Computed properties of GeBiGaTe4 (I-4m2)

GeBiGaTe4 was modelled from GeBiSbTe4 (I-4m2; itself made from GeSb2Te4 by substitution) by replacing Sb by Ga.

Structure relaxed by PBE in the program VASP. Relaxed separately: the machine-learned potential PET-OMat-S.

Computing times, on virtual CPUs of a shared server
Method | k-points | One run
PBE (VASP) | 8×8×8 | 3.6 min on 2 CPUs
PET-OMat-S | n/a | under 1 s on 1 CPU
One run is the wall time to compute the 7-atom cell from scratch, at fixed geometry with those k-points, plus any analysis of its bands, orbitals and charges, which differs between methods.

A machine-learned potential finds that this structure, once disturbed, distorts and gains at least 88 meV per atom. The density of states is a broadened average over interpolated bands, and can be 20% or more from the value at the Fermi level itself. The orbitals' densities at the program's own Fermi level add up to more than the PBE density of states. Two such values in three are over 10% too low, and some by half. In a related crystal, the density of states at E_F still moved on a denser k-mesh.

data_GeBiGaTe4
_symmetry_space_group_name_H-M 'I-4m2'
_symmetry_Int_Tables_number 119
_cell_length_a 6.129
_cell_length_b 6.129
_cell_length_c 11.934
_cell_angle_alpha 90
_cell_angle_beta 90
_cell_angle_gamma 90
loop_
_atom_site_label
_atom_site_fract_x
_atom_site_fract_y
_atom_site_fract_z
Ge1 0 0 0
Ga1 0.5 0 0.25
Te1 0.5 0 0.0183
Te2 0 0 0.2405
Bi1 0 0 0.5

Property | PBE | PET-OMat-S
Formation energy (eV/atom) | −0.027 | −0.023
Volume per atom (Å³) | 32.02 | 32.00
Density of states at E_F (states/eV per atom) | 0.36 | n/a

It has no band gap in PBE, and the states at the Fermi level are mainly Te p.

At 0 K, PET-OMat-S finds it unstable, with imaginary vibration at the zone centre (down to 107i cm⁻¹).